Relaxed structures: SiGe

Biaxial strain was applied to SiGe in the (0001) plane. Positive strain is tensile. Indices refer to the conventional cell of the ordered crystal (R-3m). On the cubic axes of the simpler crystal in which Si and Ge aren't told apart, (0001) is of the type {111}. The atoms and the rest of the lattice relaxed, so that the only stress is the imposed one.

SiGe (R-3m), relaxed in PBEsol (GPAW):
{"group": "R-3m", "cell": {"a": 3.932, "c": 19.22}, "sites": [["Ge", "6c", 0, 0, 0.0641], ["Si", "6c", 0, 0, 0.4389]]}

SiGe (R-3m), -1% biaxial strain in the (0001) plane, relaxed in PBEsol (GPAW):
{"group": "R-3m", "cell": {"a": 3.893, "c": 19.304}, "sites": [["Ge", "6c", 0, 0, 0.0637], ["Si", "6c", 0, 0, 0.4392]]}

SiGe (R-3m), -0.5% biaxial strain in the (0001) plane, relaxed in PBEsol (GPAW):
{"group": "R-3m", "cell": {"a": 3.913, "c": 19.262}, "sites": [["Ge", "6c", 0, 0, 0.0639], ["Si", "6c", 0, 0, 0.4391]]}

SiGe (R-3m), +0.5% biaxial strain in the (0001) plane, relaxed in PBEsol (GPAW):
{"group": "R-3m", "cell": {"a": 3.952, "c": 19.18}, "sites": [["Ge", "6c", 0, 0, 0.0642], ["Si", "6c", 0, 0, 0.4388]]}

SiGe (R-3m), +1% biaxial strain in the (0001) plane, relaxed in PBEsol (GPAW):
{"group": "R-3m", "cell": {"a": 3.972, "c": 19.14}, "sites": [["Ge", "6c", 0, 0, 0.0644], ["Si", "6c", 0, 0, 0.4387]]}

SiGe (R-3m), +1% biaxial strain in the (0001) plane, other dimensions held, relaxed in PBEsol (GPAW):
{"group": "R-3m", "cell": {"a": 3.972, "c": 19.22}, "sites": [["Ge", "6c", 0, 0, 0.0643], ["Si", "6c", 0, 0, 0.4388]]}
